Monoclinic ZrW3Nb2C6 from first principles

ZrW3Nb2C6 was modelled from ZrTa3Nb2C6 (C2; itself made from TaC by substitution) by replacing Ta by W.

How was it computed?
We optimised the atoms and lattice with plane-wave r2SCAN in VASP, keeping the symmetry. For comparison we relaxed it with PBEsol (VASP) and the machine-learned potential PET-MAD-S 1.6.

Computing times, on virtual CPUs of a shared Intel Xeon server
Method | k-points | One run
r2SCAN (VASP) | 7×7×6 | 2.9 min on 6 CPUs
PBEsol (VASP) | 7×7×6 | 2.3 min on 4 CPUs
SCAN (VASP) | 7×7×6 | 6.7 min on 4 CPUs
PET-MAD-S 1.6 | n/a | under 1 s on 1 CPU
One run is the wall time to compute the 12-atom cell from scratch, at fixed geometry with those k-points, plus any analysis of its bands, orbitals and charges, which differs between methods.

The formation energy's elemental references include diamond-cubic C. The density of states is a broadened average over interpolated bands, and can be 20% or more from the value at the Fermi level itself.

What does the calculation predict?
Property | Method and value
Formation energy (eV/atom) | r2SCAN gives −0.322, PBEsol gives −0.309, PET-MAD-S 1.6 gives −0.316
Volume per atom (Å³) | r2SCAN gives 11.07, PBEsol gives 10.82, PET-MAD-S 1.6 gives 11.05
Density of states within 0.4 eV of E_F (states/eV per atom) | r2SCAN gives 0.39, PBEsol gives 0.41

It has no band gap in r2SCAN, and the states at the Fermi level are mainly W d and Nb d.

What is known of its stability?
At 0 K, PET-MAD-S 1.6 finds it unstable, with imaginary vibration at the zone centre (down to 90i cm⁻¹).

Where are the atoms?
The crystal is monoclinic (C2). Its primitive cell in fractional coordinates:
a, b, c = 5.467, 5.467, 5.436 Å; α, β, γ = 99.48°, 99.48°, 119.96°
C 0.4072 0.0784 0.2533
C 0.7545 0.7558 0.2566
C 0.5801 0.9061 0.7432
C 0.0939 0.4199 0.2568
C 0.9216 0.5928 0.7467
C 0.2442 0.2455 0.7434
Zr 0.6716 0.3284 0
Nb 0.3399 0.6601 0
Nb 0.83 0.17 0.5
W 0.0111 0.9889 0
W 0.1571 0.8429 0.5
W 0.489 0.511 0.5